Cubic TaNbMn4 from first principles

TaNbMn4 was built from TaNbCr4 (F-43m; itself made from TaCr2 by substitution) by replacing Cr by Mn.

The geometry is from PBEsol (VASP, 500 eV cutoff) under symmetry constraints. Single-point runs followed with r2SCAN (VASP) and all-electron LDA (VWN) (FLEUR). Values from the machine-learned potential SevenNet-0 follow a separate relaxation.

Computing times, on virtual CPUs of a shared Intel Xeon server
Method | k-points | One run
PBEsol (VASP) | 9×9×9 | not given
LDA (VWN) (FLEUR) | 9×9×9 | 18 min on 2 CPUs
r2SCAN (VASP) | 9×9×9 | not given
SevenNet-0 | n/a | under 1 s on 1 CPU
One run is the wall time to compute the 6-atom cell from scratch, at fixed geometry with those k-points, plus any analysis of its bands, orbitals and charges, which differs between methods.

The formation energy's elemental references include antiferromagnetic fcc Mn. The density of states is a broadened average over interpolated bands, and can be 20% or more from the value at the Fermi level itself. The spins were started parallel, and another order may lie lower.

Property | Method and value
Formation energy (eV/atom) | PBEsol gives −0.224, SevenNet-0 gives −0.227
Spin moment per atom (μB) | PBEsol gives 0.27, r2SCAN gives 0.89, LDA (VWN) gives 0.00
Volume per atom (Å³) | PBEsol gives 12.71, SevenNet-0 gives 13.29
Bulk modulus (GPa) | SevenNet-0 gives 198
Density of states at E_F (states/eV per atom) | PBEsol gives 1.53, r2SCAN gives 0.76, LDA (VWN) gives 1.71

It has no band gap in PBEsol, and the states at the Fermi level are mainly Mn d. With 12×12×12 k-points in place of 9×9×9, PBEsol gives a spin moment per atom of 0.24 μB.

At 0 K, SevenNet-0 finds no imaginary vibration in a supercell of 48 atoms.

data_TaNbMn4
_symmetry_space_group_name_H-M 'F-43m'
_symmetry_Int_Tables_number 216
_cell_length_a 6.732
_cell_length_b 6.732
_cell_length_c 6.732
_cell_angle_alpha 90
_cell_angle_beta 90
_cell_angle_gamma 90
loop_
_atom_site_label
_atom_site_fract_x
_atom_site_fract_y
_atom_site_fract_z
Mn1 0.1253 0.1253 0.3747
Nb1 0.25 0.25 0.75
Ta1 0 0 0